Relaxed structures: La2Pt4ZnAg3

Biaxial strain was applied to La2Pt4ZnAg3 in the (100) plane. Positive strain is tensile. Indices refer to the conventional cell of the ordered crystal (C222). On the tetragonal axes of the simpler crystal in which Ag and Zn aren't told apart, (100) is of the type {110}. The atoms and the rest of the lattice relaxed, so that the only stress is the imposed one.

La2Pt4ZnAg3 (C222), relaxed in r2SCAN+SOC:
{"group": "C222", "cell": {"a": 5.668, "b": 12.755, "c": 5.653}, "sites": [["Ag", "2a", 0, 0, 0], ["Ag", "2b", 0, 0.5, 0], ["Ag", "2d", 0, 0, 0.5], ["La", "4k", 0.25, 0.25, 0.7558], ["Pt", "8l", 0.2312, 0.3531, 0.267], ["Zn", "2c", 0, 0.5, 0.5]]}

La2Pt4ZnAg3 (C222), -2% biaxial strain in the (100) plane, relaxed in r2SCAN:
{"group": "C222", "cell": {"a": 5.797, "b": 12.581, "c": 5.527}, "sites": [["Ag", "2a", 0, 0, 0], ["Ag", "2b", 0, 0.5, 0], ["Ag", "2d", 0, 0, 0.5], ["La", "4k", 0.25, 0.25, 0.7571], ["Pt", "8l", 0.2297, 0.3538, 0.2674], ["Zn", "2c", 0, 0.5, 0.5]]}

La2Pt4ZnAg3 (C222), -2% biaxial strain in the (100) plane, relaxed in PBEsol:
{"group": "C222", "cell": {"a": 5.713, "b": 12.514, "c": 5.456}, "sites": [["Ag", "2a", 0, 0, 0], ["Ag", "2b", 0, 0.5, 0], ["Ag", "2d", 0, 0, 0.5], ["La", "4k", 0.25, 0.25, 0.7581], ["Pt", "8l", 0.2311, 0.3535, 0.2666], ["Zn", "2c", 0, 0.5, 0.5]]}

La2Pt4ZnAg3 (C222), -2% biaxial strain in the (100) plane, relaxed in r2SCAN+SOC:
{"group": "C222", "cell": {"a": 5.817, "b": 12.5, "c": 5.54}, "sites": [["Ag", "2a", 0, 0, 0], ["Ag", "2b", 0, 0.5, 0], ["Ag", "2d", 0, 0, 0.5], ["La", "4k", 0.25, 0.25, 0.7572], ["Pt", "8l", 0.2305, 0.354, 0.267], ["Zn", "2c", 0, 0.5, 0.5]]}

La2Pt4ZnAg3 (C222), -2% biaxial strain in the (100) plane, relaxed in HSE06:
{"group": "C222", "cell": {"a": 5.777, "b": 12.694, "c": 5.525}, "sites": [["Ag", "2a", 0, 0, 0], ["Ag", "2b", 0, 0.5, 0], ["Ag", "2d", 0, 0, 0.5], ["La", "4k", 0.25, 0.25, 0.7569], ["Pt", "8l", 0.23, 0.353, 0.2672], ["Zn", "2c", 0, 0.5, 0.5]]}

La2Pt4ZnAg3 (C222), -1% biaxial strain in the (100) plane, relaxed in r2SCAN:
{"group": "C222", "cell": {"a": 5.718, "b": 12.71, "c": 5.584}, "sites": [["Ag", "2a", 0, 0, 0], ["Ag", "2b", 0, 0.5, 0], ["Ag", "2d", 0, 0, 0.5], ["La", "4k", 0.25, 0.25, 0.7565], ["Pt", "8l", 0.2301, 0.3533, 0.2674], ["Zn", "2c", 0, 0.5, 0.5]]}

La2Pt4ZnAg3 (C222), -1% biaxial strain in the (100) plane, relaxed in PBEsol:
{"group": "C222", "cell": {"a": 5.641, "b": 12.642, "c": 5.511}, "sites": [["Ag", "2a", 0, 0, 0], ["Ag", "2b", 0, 0.5, 0], ["Ag", "2d", 0, 0, 0.5], ["La", "4k", 0.25, 0.25, 0.7574], ["Pt", "8l", 0.2317, 0.3531, 0.2664], ["Zn", "2c", 0, 0.5, 0.5]]}

La2Pt4ZnAg3 (C222), -1% biaxial strain in the (100) plane, relaxed in r2SCAN+SOC:
{"group": "C222", "cell": {"a": 5.736, "b": 12.627, "c": 5.596}, "sites": [["Ag", "2a", 0, 0, 0], ["Ag", "2b", 0, 0.5, 0], ["Ag", "2d", 0, 0, 0.5], ["La", "4k", 0.25, 0.25, 0.7565], ["Pt", "8l", 0.2306, 0.3535, 0.267], ["Zn", "2c", 0, 0.5, 0.5]]}

La2Pt4ZnAg3 (C222), -1% biaxial strain in the (100) plane, relaxed in HSE06:
{"group": "C222", "cell": {"a": 5.709, "b": 12.823, "c": 5.582}, "sites": [["Ag", "2a", 0, 0, 0], ["Ag", "2b", 0, 0.5, 0], ["Ag", "2d", 0, 0, 0.5], ["La", "4k", 0.25, 0.25, 0.7562], ["Pt", "8l", 0.2306, 0.3525, 0.2671], ["Zn", "2c", 0, 0.5, 0.5]]}

La2Pt4ZnAg3 (C222), +1% biaxial strain in the (100) plane, relaxed in r2SCAN:
{"group": "C222", "cell": {"a": 5.595, "b": 12.966, "c": 5.696}, "sites": [["Ag", "2a", 0, 0, 0], ["Ag", "2b", 0, 0.5, 0], ["Ag", "2d", 0, 0, 0.5], ["La", "4k", 0.25, 0.25, 0.7551], ["Pt", "8l", 0.2316, 0.3527, 0.2672], ["Zn", "2c", 0, 0.5, 0.5]]}

La2Pt4ZnAg3 (C222), +1% biaxial strain in the (100) plane, relaxed in PBEsol:
{"group": "C222", "cell": {"a": 5.523, "b": 12.897, "c": 5.623}, "sites": [["Ag", "2b", 0, 0.5, 0], ["Ag", "2c", 0, 0.5, 0.5], ["Ag", "2d", 0, 0, 0.5], ["La", "4k", 0.25, 0.25, 0.744], ["Pt", "8l", 0.2331, 0.1476, 0.2339], ["Zn", "2a", 0, 0, 0]]}

La2Pt4ZnAg3 (C222), +1% biaxial strain in the (100) plane, relaxed in r2SCAN+SOC:
{"group": "C222", "cell": {"a": 5.608, "b": 12.882, "c": 5.709}, "sites": [["Ag", "2a", 0, 0, 0], ["Ag", "2b", 0, 0.5, 0], ["Ag", "2d", 0, 0, 0.5], ["La", "4k", 0.25, 0.25, 0.7552], ["Pt", "8l", 0.2319, 0.3528, 0.2669], ["Zn", "2c", 0, 0.5, 0.5]]}

La2Pt4ZnAg3 (C222), +1% biaxial strain in the (100) plane, relaxed in HSE06:
{"group": "C222", "cell": {"a": 5.598, "b": 13.083, "c": 5.695}, "sites": [["Ag", "2a", 0, 0, 0], ["Ag", "2b", 0, 0.5, 0], ["Ag", "2d", 0, 0, 0.5], ["La", "4k", 0.25, 0.25, 0.7547], ["Pt", "8l", 0.2324, 0.3518, 0.267], ["Zn", "2c", 0, 0.5, 0.5]]}

La2Pt4ZnAg3 (C222), +2% biaxial strain in the (100) plane, relaxed in r2SCAN:
{"group": "C222", "cell": {"a": 5.542, "b": 13.095, "c": 5.753}, "sites": [["Ag", "2a", 0, 0, 0], ["Ag", "2b", 0, 0.5, 0], ["Ag", "2d", 0, 0, 0.5], ["La", "4k", 0.25, 0.25, 0.7544], ["Pt", "8l", 0.2325, 0.3524, 0.2672], ["Zn", "2c", 0, 0.5, 0.5]]}

La2Pt4ZnAg3 (C222), +2% biaxial strain in the (100) plane, relaxed in PBEsol:
{"group": "C222", "cell": {"a": 5.472, "b": 13.025, "c": 5.678}, "sites": [["Ag", "2a", 0, 0, 0], ["Ag", "2b", 0, 0.5, 0], ["Ag", "2d", 0, 0, 0.5], ["La", "4k", 0.25, 0.25, 0.7553], ["Pt", "8l", 0.234, 0.3521, 0.266], ["Zn", "2c", 0, 0.5, 0.5]]}

La2Pt4ZnAg3 (C222), +2% biaxial strain in the (100) plane, relaxed in r2SCAN+SOC:
{"group": "C222", "cell": {"a": 5.554, "b": 13.01, "c": 5.766}, "sites": [["Ag", "2a", 0, 0, 0], ["Ag", "2b", 0, 0.5, 0], ["Ag", "2d", 0, 0, 0.5], ["La", "4k", 0.25, 0.25, 0.7545], ["Pt", "8l", 0.2326, 0.3525, 0.267], ["Zn", "2c", 0, 0.5, 0.5]]}

La2Pt4ZnAg3 (C222), +2% biaxial strain in the (100) plane, relaxed in HSE06:
{"group": "C222", "cell": {"a": 5.549, "b": 13.212, "c": 5.751}, "sites": [["Ag", "2b", 0, 0.5, 0], ["Ag", "2c", 0, 0.5, 0.5], ["Ag", "2d", 0, 0, 0.5], ["La", "4k", 0.25, 0.25, 0.746], ["Pt", "8l", 0.2332, 0.1486, 0.2329], ["Zn", "2a", 0, 0, 0]]}

La2Pt4ZnAg3 (C222), +2% biaxial strain in the (100) plane, other dimensions held, relaxed in r2SCAN:
{"group": "C222", "cell": {"a": 5.654, "b": 13.095, "c": 5.753}, "sites": [["Ag", "2a", 0, 0, 0], ["Ag", "2b", 0, 0.5, 0], ["Ag", "2d", 0, 0, 0.5], ["La", "4k", 0.25, 0.25, 0.7537], ["Pt", "8l", 0.231, 0.3524, 0.2674], ["Zn", "2c", 0, 0.5, 0.5]]}

La2Pt4ZnAg3 (C222), +2% biaxial strain in the (100) plane, other dimensions held, relaxed in PBEsol:
{"group": "C222", "cell": {"a": 5.579, "b": 13.025, "c": 5.678}, "sites": [["Ag", "2a", 0, 0, 0], ["Ag", "2b", 0, 0.5, 0], ["Ag", "2d", 0, 0, 0.5], ["La", "4k", 0.25, 0.25, 0.7547], ["Pt", "8l", 0.2327, 0.3521, 0.2661], ["Zn", "2c", 0, 0.5, 0.5]]}

La2Pt4ZnAg3 (C222), +2% biaxial strain in the (100) plane, other dimensions held, relaxed in r2SCAN+SOC:
{"group": "C222", "cell": {"a": 5.668, "b": 13.01, "c": 5.766}, "sites": [["Ag", "2a", 0, 0, 0], ["Ag", "2b", 0, 0.5, 0], ["Ag", "2d", 0, 0, 0.5], ["La", "4k", 0.25, 0.25, 0.7538], ["Pt", "8l", 0.2312, 0.3525, 0.2671], ["Zn", "2c", 0, 0.5, 0.5]]}

La2Pt4ZnAg3 (C222), +2% biaxial strain in the (100) plane, other dimensions held, relaxed in HSE06:
{"group": "C222", "cell": {"a": 5.651, "b": 13.212, "c": 5.751}, "sites": [["Ag", "2a", 0, 0, 0], ["Ag", "2b", 0, 0.5, 0], ["Ag", "2d", 0, 0, 0.5], ["La", "4k", 0.25, 0.25, 0.7533], ["Pt", "8l", 0.2317, 0.3514, 0.2673], ["Zn", "2c", 0, 0.5, 0.5]]}
